Relaxed structures: ZnS

Hydrostatic pressure was applied to ZnS. The atoms and the lattice relaxed at each pressure.

ZnS (F-43m), at 2 GPa, relaxed in PBE (VASP):
{"group": "F-43m", "cell": {"a": 5.396}, "sites": [["S", "4c", 0.25, 0.25, 0.25], ["Zn", "4a", 0, 0, 0]]}

ZnS (F-43m), at 4 GPa, relaxed in PBE (VASP):
{"group": "F-43m", "cell": {"a": 5.353}, "sites": [["S", "4c", 0.25, 0.25, 0.25], ["Zn", "4a", 0, 0, 0]]}

ZnS (F-43m), at 6 GPa, relaxed in PBE (VASP):
{"group": "F-43m", "cell": {"a": 5.314}, "sites": [["S", "4c", 0.25, 0.25, 0.25], ["Zn", "4a", 0, 0, 0]]}
